Orthorhombic SnPb5Cd2Se2Te6 from first principles

This crystal was modelled from Pb3CdSeTe3 (Pmmm; itself made from PbTe by substitution) by replacing 16.7% of the Pb by Sn in an ordered pattern.

We optimised the atoms and lattice with plane-wave PBEsol in GPAW, keeping the symmetry. For comparison we relaxed it with the machine-learned potential MACE-MPA-0.

Computing times, on virtual CPUs of a shared server
Method | k-points | One run
PBEsol (GPAW) | 5×5×5 | 7.2 min on 8 CPUs
MACE-MPA-0 | n/a | under 1 s on 1 CPU
One run is the wall time to compute the 16-atom cell from scratch, at fixed geometry with those k-points, plus any analysis of its bands, orbitals and charges, which differs between methods.

A machine-learned potential finds that this structure, once disturbed, distorts and gains at least 5 meV per atom.

data_SnPb5Cd2Se2Te6
_symmetry_space_group_name_H-M 'Fmmm'
_symmetry_Int_Tables_number 69
_cell_length_a 8.801
_cell_length_b 12.517
_cell_length_c 17.477
_cell_angle_alpha 90
_cell_angle_beta 90
_cell_angle_gamma 90
loop_
_atom_site_label
_atom_site_fract_x
_atom_site_fract_y
_atom_site_fract_z
Se1 0 0.246 0
Cd1 0 0 0.2517
Te1 0.2469 0 0.1323
Te2 0 0.25 0.25
Sn1 0 0 0
Pb1 0 0 0.5
Pb2 0.25 0.25 0.1196

Cd has 6 Te at 3.01 to 3.13 Å; Sn has 2 Se at 3.08 and 4 Te at 3.17 Å.

At 0 K, MACE-MPA-0 finds it unstable, with imaginary vibration at the zone centre (down to 71i cm⁻¹).

Method | Formation energy (eV/atom) | Volume per atom (Å³) | Bulk modulus (GPa)
PBEsol | −0.349 | 30.08 | n/a
MACE-MPA-0 | −0.408 | 32.17 | 41

It has no band gap in PBEsol.